Cu6Si2O7 (C2/m)

This crystal was derived from Ag6Si2O7 (C2/m) by replacing Ag by Cu.

How was it computed?
We optimised the atoms and lattice with plane-wave r2SCAN in our DFT code, keeping the symmetry. We then ran G0W0@r2SCAN (VASP) on the result.

Computing times, on virtual CPUs of a shared AMD EPYC server
Method | k-points | One run
r2SCAN (our DFT code) | 4×4×3 | 2.4 min on 4 CPUs
r2SCAN (VASP) | 4×4×3 | not given
r2SCAN+rVV10 (our DFT code) | 4×4×3 | 2 min on 12 CPUs
sX-LDA (VASP) | 2×2×2 | not given
HSE06 (our DFT code) | 4×4×3 | 76 s on 16 CPUs
G0W0@r2SCAN (VASP) | 2×2×1 | not given
One run is the wall time to compute the 45-atom cell from scratch, at fixed geometry with those k-points, plus any analysis of its bands, orbitals and charges, which differs between methods.

A machine-learned potential finds that this structure, once disturbed, distorts and gains at least 23 meV per atom. The G0W0@r2SCAN gap is rough, as its basis and k-mesh aren't fully converged.

What does the calculation predict?
Method | Band gap (eV) | Formation energy (eV/atom) | Volume per atom (Å³) | Harmonic-mean electron mass (m_e)
r2SCAN | 0.44 | −1.333 | 11.24 | 1.024
G0W0@r2SCAN | 1.26 | n/a | n/a | n/a

In r2SCAN the gap is direct; the valence edge is mainly Cu d. sX-LDA typically makes a semiconductor's gap 0.5 eV too narrow. The hybrid sX-LDA in the program VASP disagrees on the band gap, giving 1.88 eV.

What is known of its stability?
At 0 K, PBEsol in our DFT code finds a vibration that is very soft or unstable.

Where are the atoms?
Monoclinic, C2/m (No. 12), with a = 11.996 Å, b = 8.789 Å, c = 9.914 Å, β = 104.7°
O 4i (0.7556, 0, 0.213), 8j (0.4014, 0.158, 0.066), 4i (0.3883, 0, 0.296), 8j (0.1180, 0.153, 0.566), 8j (0.1162, 0.149, 0.235), 4i (0.3010, 0, 0.534), 4i (0.2174, 0, 0.067), 2a (0, 0, 0)
Si 4i (0.1081, 0, 0.136), 4i (0.1974, 0, 0.613), 4i (0.3598, 0, 0.126)
Cu 8j (0.0857, 0.363, 0.149), 8j (0.2781, 0.177, 0.357), 4i (0.5464, 0, 0.370), 8j (0.3297, 0.328, 0.138), 8j (0.0067, 0.159, 0.345)